Crystal record: ZnIn2S2Se2 (Cmm2)

ZnIn2S2Se2 was modelled from ZnAl2S2Se2 (Cmm2; itself made from ZnGa2S4 by substitution) by replacing Al by In.

Structure relaxed by LDA in the program VASP. Also run on that structure: the hybrid HSEsol (VASP) and r2SCAN (GPAW). Relaxed separately: the machine-learned potential SevenNet-0+D3(BJ).

Computing times, on virtual CPUs of a shared server
Method | k-points | One run
LDA (VASP) | 5×5×5 | not given
r2SCAN (GPAW) | 5×5×5 | 3.9 min on 2 CPUs
HSEsol (VASP) | 3×3×3 | not given
SevenNet-0+D3(BJ) | n/a | under 1 s on 1 CPU
One run is the wall time to compute the 7-atom cell from scratch, at fixed geometry with those k-points, plus any analysis of its bands, orbitals and charges, which differs between methods.

The formation energy's elemental references include the S8 molecule.

The crystal is orthorhombic (Cmm2). Its primitive cell in POSCAR format:
ZnIn2S2Se2
1.0
4.0066 -3.8991 0
4.0066 3.8991 0
0 0 5.404
In S Zn Se
2 2 1 2
Direct
0.5 0 0.5066
0 0.5 0.5066
0.2522 0.2522 0.7859
0.7478 0.7478 0.7859
0 0 0.9959
0.2745 0.7255 0.2095
0.7255 0.2745 0.2095

Zn has 2 S at 2.32 and 2 Se at 2.43 Å; In has 2 S at 2.47 and 2 Se at 2.57 Å.

At 0 K, LDA finds no imaginary vibration at the zone centre.

Property | Method and value
Band gap (eV) | LDA gives 0.95, HSEsol gives 1.97, r2SCAN gives 1.58
Formation energy (eV/atom) | LDA gives −0.632, SevenNet-0+D3(BJ) gives −0.649
Volume per atom (Å³) | LDA gives 24.12, SevenNet-0+D3(BJ) gives 25.33
Bulk modulus (GPa) | LDA gives 46, SevenNet-0+D3(BJ) gives 38
Harmonic-mean electron mass (m_e) | LDA gives 0.138
Harmonic-mean hole mass (m_e) | LDA gives 0.29
Shear modulus (GPa) | LDA gives 23, SevenNet-0+D3(BJ) gives 17

In LDA the gap is direct; the valence edge is mainly Se p and S p.